Relaxed structures: LaLi2In

Hydrostatic pressure was applied to LaLi2In. The atoms and the lattice relaxed at each pressure.

LaLi2In (Fm-3m), at 0.5 GPa, relaxed in PBEsol (VASP):
{"group": "Fm-3m", "cell": {"a": 7.002}, "sites": [["In", "4a", 0, 0, 0], ["La", "4b", 0, 0, 0.5], ["Li", "8c", 0.25, 0.25, 0.25]]}

LaLi2In (Fm-3m), at 1 GPa, relaxed in PBEsol (VASP):
{"group": "Fm-3m", "cell": {"a": 6.977}, "sites": [["In", "4a", 0, 0, 0], ["La", "4b", 0, 0, 0.5], ["Li", "8c", 0.25, 0.25, 0.25]]}

LaLi2In (Fm-3m), at 2 GPa, relaxed in PBEsol (VASP):
{"group": "Fm-3m", "cell": {"a": 6.929}, "sites": [["In", "4a", 0, 0, 0], ["La", "4b", 0, 0, 0.5], ["Li", "8c", 0.25, 0.25, 0.25]]}
